Relaxed structures: CaF2

Films of CaF2 were cut with (110), (111) or (311) faces. Each has the bulk's composition, and bare surfaces. The in-plane lattice was held at the bulk's, and all atoms relaxed.

The (110) surface of CaF2 (Fm-3m), 9.4 Å film, relaxed in LDA (Quantum ESPRESSO):
15
Lattice="3.7656 0 0 0 5.3254 0 0 0 20.5442" pbc="T T F"
F 0 1.394 6.503
F 0 3.932 6.503
Ca 1.883 2.663 6.654
Ca 0 0 8.324
F 1.883 1.325 8.407
F 1.883 4 8.407
F 0 1.328 10.272
Ca 1.883 2.663 10.272
F 0 3.998 10.272
F 1.883 1.325 12.137
F 1.883 4 12.137
Ca 0 0 12.22
Ca 1.883 2.663 13.891
F 0 1.394 14.042
F 0 3.932 14.042

The (111) surface of CaF2 (Fm-3m), 9.2 Å film, relaxed in LDA (Quantum ESPRESSO):
9
Lattice="3.7656 0 0 -1.8828 3.2611 0 0 0 20.6998" pbc="T T F"
F 0 0 6.511
Ca 1.883 1.087 7.285
F 0 2.174 8.058
F 1.883 1.087 9.574
Ca 0 2.174 10.35
F 0 0 11.126
F 0 2.174 12.642
Ca 0 0 13.415
F 1.883 1.087 14.189

The (311) surface of CaF2 (Fm-3m), 9.7 Å film, relaxed in LDA (Quantum ESPRESSO):
18
Lattice="3.7656 0 0 -1.8828 6.2446 0 0 0 21.8464" pbc="T T F"
F 0 5.414 6.566
Ca 0 3.437 7.192
F 0 1.269 7.312
F 1.883 2.961 8.071
Ca 1.883 0.501 8.315
F 0 4.498 9.104
F 1.883 6.206 9.639
Ca 1.883 3.997 10.278
F 1.883 1.729 10.366
F 0 3.38 11.48
Ca 0 1.113 11.569
F 1.883 5.148 12.207
F 1.883 0.612 12.742
Ca 0 4.608 13.531
F 0 2.148 13.775
F 1.883 3.84 14.535
Ca 1.883 1.672 14.654
F 0 5.94 15.28
